Computed properties of Rh2PtSn (P4/mmm)

The starting structure is a calculated one from the Alexandria database (agm001221169).

How was it computed?
Structure relaxed by r2SCAN in our DFT code. Relaxed separately: the hybrid HSE06 (our DFT code).

Computing times, on virtual CPUs of a shared AMD EPYC server
Method | k-points | One run
r2SCAN (our DFT code) | 10×10×10 | 36 s on 1 CPU
r2SCAN+SOC (our DFT code) | 10×10×10 | 78 s on 1 CPU
HSE06 (our DFT code) | 8×8×8 | 30 s on 4 CPUs
PBEsol+DMFT (w2dynamics) | 16×14×14 | not given
One run is the wall time to compute the 4-atom cell from scratch, at fixed geometry with those k-points, plus any analysis of its bands, orbitals and charges, which differs between methods. DMFT's k-points and times are for primitive cells, which can have fewer atoms, and one run covers its bands and all the iterations of its loop.

The plasma energy is the unscreened one, from the bands' slopes on the Fermi surface, which was sampled on a fine grid of its own, and not on the k-mesh. It is not the plasmon's energy, which is shifted by transitions between bands. Among metals that have been measured, Drude fits to optical data mostly come within 10% of such values for simple and noble metals. They are up to about 40% lower for transition metals and their compounds, and lower still for strongly correlated ones. The mean over directions is a root mean square. Spin-orbit coupling can matter with Pt: in tests on metals with 5d elements, it lowered the plasma energy by 5% typically and 17% at most. The resistivity is only the part that phonons cause in a perfect, ordered crystal, by the Boltzmann equation with harmonic phonons and no thermal expansion. In tests, half of 74 compounds measured 1.1 to 2 times r2SCAN's value, or 1.2 to 2.1 times PBEsol's, in part from their defects. A quarter measured more, carbides often several times as much, and a few about a third less than was computed. Spin-orbit coupling is left out, and can matter with Pt: in tests with Ta, W, Re, Ir and Pt, leaving it out put the resistivity 4 to 36% low. The mean over directions is the inverse of the mean conductivity, and is near a polycrystal's value. HSE06 tends to make a metal's bands too wide and its moments too large, so a GGA is often nearer to measurement.

Where are the atoms?
Tetragonal, P4/mmm (No. 123), with a = 4.003 Å, c = 3.860 Å
Rh 2e (0, 1/2, 1/2)
Sn 1c (1/2, 1/2, 0)
Pt 1a (0, 0, 0)

What is known of its stability?
At 0 K, r2SCAN finds no imaginary vibration in a supercell of 144 atoms.

What does the calculation predict?
Method | Formation energy (eV/atom) | Volume per atom (Å³) | Resistivity from phonons at 300 K (mean over directions), in μΩ cm | Drude plasma energy (mean over directions), in eV
r2SCAN | −0.332 | 15.46 | 20.0 | 4.81
HSE06 | −0.490 | 15.27 | n/a | n/a

It has no band gap in r2SCAN, and the states at the Fermi level are mainly Rh d. It has none in HSE06 either. Local-orbital PBEsol in the program CP2K disagrees on the formation energy, giving −0.201 eV/atom. Dynamical mean-field theory (PBEsol+DMFT in w2dynamics; U = 4.5 eV and J = 0.67 eV on Rh d) describes the paramagnet at 600 K. Such results depend on U and J. The paramagnet is a Fermi liquid. It has a mass enhancement of 1.1 and no large unscreened d moment.